Relaxed structures: VCrNi8

Biaxial strain was applied to VCrNi8 in the (001) plane. Positive strain is tensile. The atoms and the rest of the lattice relaxed, so that the only stress is the imposed one.

VCrNi8 (P4/m), relaxed in r2SCAN (our DFT code):
{"group": "P4/m", "cell": {"a": 5.553, "c": 3.447}, "sites": [["Cr", "1a", 0, 0, 0], ["Ni", "4j", 0.1999, 0.3981, 0], ["Ni", "4k", 0.0979, 0.7029, 0.5], ["V", "1d", 0.5, 0.5, 0.5]]}

VCrNi8 (P4/m), relaxed in PBEsol (our DFT code):
{"group": "P4/m", "cell": {"a": 5.534, "c": 3.445}, "sites": [["Cr", "1a", 0, 0, 0], ["Ni", "4j", 0.2, 0.3979, 0], ["Ni", "4k", 0.0982, 0.7028, 0.5], ["V", "1d", 0.5, 0.5, 0.5]]}

VCrNi8 (P4/m), relaxed in optB86b-vdW (VASP):
{"group": "P4/m", "cell": {"a": 5.573, "c": 3.464}, "sites": [["Cr", "1a", 0, 0, 0], ["Ni", "4j", 0.2001, 0.3979, 0], ["Ni", "4k", 0.098, 0.703, 0.5], ["V", "1d", 0.5, 0.5, 0.5]]}

VCrNi8 (P4/m), relaxed in mBEEF (VASP):
{"group": "P4/m", "cell": {"a": 5.527, "c": 3.447}, "sites": [["Cr", "1a", 0, 0, 0], ["Ni", "4j", 0.1998, 0.3954, 0], ["Ni", "4k", 0.0956, 0.7035, 0.5], ["V", "1d", 0.5, 0.5, 0.5]]}

VCrNi8 (P4/m), relaxed in HSE06 (our DFT code):
{"group": "P4/m", "cell": {"a": 5.582, "c": 3.397}, "sites": [["Cr", "1a", 0, 0, 0], ["Ni", "4j", 0.2021, 0.3998, 0], ["Ni", "4k", 0.0975, 0.7047, 0.5], ["V", "1d", 0.5, 0.5, 0.5]]}

VCrNi8 (P4/m), relaxed in optB88-vdW (SIESTA):
{"group": "P4/m", "cell": {"a": 5.6, "c": 3.493}, "sites": [["Cr", "1a", 0, 0, 0], ["Ni", "4j", 0.2006, 0.3969, 0], ["Ni", "4k", 0.0982, 0.7033, 0.5], ["V", "1d", 0.5, 0.5, 0.5]]}

VCrNi8 (P4/m), -2.4% biaxial strain in the (001) plane, relaxed in r2SCAN (our DFT code):
{"group": "P4/m", "cell": {"a": 5.42, "c": 3.551}, "sites": [["Cr", "1a", 0, 0, 0], ["Ni", "4j", 0.1992, 0.3968, 0], ["Ni", "4k", 0.0989, 0.7015, 0.5], ["V", "1d", 0.5, 0.5, 0.5]]}

VCrNi8 (P4/m), -2.4% biaxial strain in the (001) plane, relaxed in PBEsol (our DFT code):
{"group": "P4/m", "cell": {"a": 5.401, "c": 3.545}, "sites": [["Cr", "1a", 0, 0, 0], ["Ni", "4j", 0.1994, 0.3969, 0], ["Ni", "4k", 0.099, 0.7015, 0.5], ["V", "1d", 0.5, 0.5, 0.5]]}

VCrNi8 (P4/m), -2.4% biaxial strain in the (001) plane, relaxed in HSE06 (our DFT code):
{"group": "P4/m", "cell": {"a": 5.449, "c": 3.507}, "sites": [["Cr", "1a", 0, 0, 0], ["Ni", "4j", 0.2009, 0.3973, 0], ["Ni", "4k", 0.0989, 0.7028, 0.5], ["V", "1d", 0.5, 0.5, 0.5]]}

VCrNi8 (P4/m), -1.2% biaxial strain in the (001) plane, relaxed in r2SCAN (our DFT code):
{"group": "P4/m", "cell": {"a": 5.486, "c": 3.499}, "sites": [["Cr", "1a", 0, 0, 0], ["Ni", "4j", 0.1995, 0.3975, 0], ["Ni", "4k", 0.0984, 0.7022, 0.5], ["V", "1d", 0.5, 0.5, 0.5]]}

VCrNi8 (P4/m), -1.2% biaxial strain in the (001) plane, relaxed in PBEsol (our DFT code):
{"group": "P4/m", "cell": {"a": 5.467, "c": 3.495}, "sites": [["Cr", "1a", 0, 0, 0], ["Ni", "4j", 0.1997, 0.3974, 0], ["Ni", "4k", 0.0986, 0.7021, 0.5], ["V", "1d", 0.5, 0.5, 0.5]]}

VCrNi8 (P4/m), -1.2% biaxial strain in the (001) plane, relaxed in HSE06 (our DFT code):
{"group": "P4/m", "cell": {"a": 5.516, "c": 3.451}, "sites": [["Cr", "1a", 0, 0, 0], ["Ni", "4j", 0.2015, 0.3986, 0], ["Ni", "4k", 0.0982, 0.7037, 0.5], ["V", "1d", 0.5, 0.5, 0.5]]}

VCrNi8 (P4/m), +1.2% biaxial strain in the (001) plane, relaxed in r2SCAN (our DFT code):
{"group": "P4/m", "cell": {"a": 5.62, "c": 3.395}, "sites": [["Cr", "1a", 0, 0, 0], ["Ni", "4j", 0.2003, 0.3989, 0], ["Ni", "4k", 0.0975, 0.7037, 0.5], ["V", "1d", 0.5, 0.5, 0.5]]}

VCrNi8 (P4/m), +1.2% biaxial strain in the (001) plane, relaxed in PBEsol (our DFT code):
{"group": "P4/m", "cell": {"a": 5.6, "c": 3.395}, "sites": [["Cr", "1a", 0, 0, 0], ["Ni", "4j", 0.2004, 0.3985, 0], ["Ni", "4k", 0.0978, 0.7034, 0.5], ["V", "1d", 0.5, 0.5, 0.5]]}

VCrNi8 (P4/m), +1.2% biaxial strain in the (001) plane, relaxed in HSE06 (our DFT code):
{"group": "P4/m", "cell": {"a": 5.65, "c": 3.339}, "sites": [["Cr", "1a", 0, 0, 0], ["Ni", "4j", 0.2029, 0.4013, 0], ["Ni", "4k", 0.0969, 0.706, 0.5], ["V", "1d", 0.5, 0.5, 0.5]]}

VCrNi8 (P4/m), +2.4% biaxial strain in the (001) plane, relaxed in r2SCAN (our DFT code):
{"group": "P4/m", "cell": {"a": 5.686, "c": 3.341}, "sites": [["Cr", "1a", 0, 0, 0], ["Ni", "4j", 0.2007, 0.3997, 0], ["Ni", "4k", 0.0972, 0.7045, 0.5], ["V", "1d", 0.5, 0.5, 0.5]]}

VCrNi8 (P4/m), +2.4% biaxial strain in the (001) plane, relaxed in PBEsol (our DFT code):
{"group": "P4/m", "cell": {"a": 5.667, "c": 3.343}, "sites": [["Cr", "1a", 0, 0, 0], ["Ni", "4j", 0.2007, 0.3991, 0], ["Ni", "4k", 0.0975, 0.7042, 0.5], ["V", "1d", 0.5, 0.5, 0.5]]}

VCrNi8 (P4/m), +2.4% biaxial strain in the (001) plane, relaxed in optB86b-vdW (VASP):
{"group": "P4/m", "cell": {"a": 5.706, "c": 3.36}, "sites": [["Cr", "1a", 0, 0, 0], ["Ni", "4j", 0.2008, 0.3992, 0], ["Ni", "4k", 0.0974, 0.7045, 0.5], ["V", "1d", 0.5, 0.5, 0.5]]}

VCrNi8 (P4/m), +2.4% biaxial strain in the (001) plane, relaxed in mBEEF (VASP):
{"group": "P4/m", "cell": {"a": 5.66, "c": 3.333}, "sites": [["Cr", "1a", 0, 0, 0], ["Ni", "4j", 0.2004, 0.4005, 0], ["Ni", "4k", 0.0961, 0.7043, 0.5], ["V", "1d", 0.5, 0.5, 0.5]]}

VCrNi8 (P4/m), +2.4% biaxial strain in the (001) plane, relaxed in HSE06 (our DFT code):
{"group": "P4/m", "cell": {"a": 5.717, "c": 3.283}, "sites": [["Cr", "1a", 0, 0, 0], ["Ni", "4j", 0.2036, 0.4028, 0], ["Ni", "4k", 0.0964, 0.7073, 0.5], ["V", "1d", 0.5, 0.5, 0.5]]}

VCrNi8 (P4/m), +2.4% biaxial strain in the (001) plane, relaxed in optB88-vdW (SIESTA):
{"group": "P4/m", "cell": {"a": 5.735, "c": 3.388}, "sites": [["Cr", "1a", 0, 0, 0], ["Ni", "4j", 0.2016, 0.3979, 0], ["Ni", "4k", 0.0976, 0.7046, 0.5], ["V", "1d", 0.5, 0.5, 0.5]]}

VCrNi8 (P4/m), +2.4% biaxial strain in the (001) plane, other dimensions held, relaxed in r2SCAN (our DFT code):
{"group": "P4/m", "cell": {"a": 5.686, "c": 3.448}, "sites": [["Cr", "1a", 0, 0, 0], ["Ni", "4j", 0.2007, 0.3986, 0], ["Ni", "4k", 0.0976, 0.7042, 0.5], ["V", "1d", 0.5, 0.5, 0.5]]}

VCrNi8 (P4/m), +2.4% biaxial strain in the (001) plane, other dimensions held, relaxed in PBEsol (our DFT code):
{"group": "P4/m", "cell": {"a": 5.667, "c": 3.445}, "sites": [["Cr", "1a", 0, 0, 0], ["Ni", "4j", 0.2007, 0.3981, 0], ["Ni", "4k", 0.0979, 0.704, 0.5], ["V", "1d", 0.5, 0.5, 0.5]]}

VCrNi8 (P4/m), +2.4% biaxial strain in the (001) plane, other dimensions held, relaxed in HSE06 (our DFT code):
{"group": "P4/m", "cell": {"a": 5.717, "c": 3.395}, "sites": [["Cr", "1a", 0, 0, 0], ["Ni", "4j", 0.2036, 0.4012, 0], ["Ni", "4k", 0.0971, 0.7068, 0.5], ["V", "1d", 0.5, 0.5, 0.5]]}
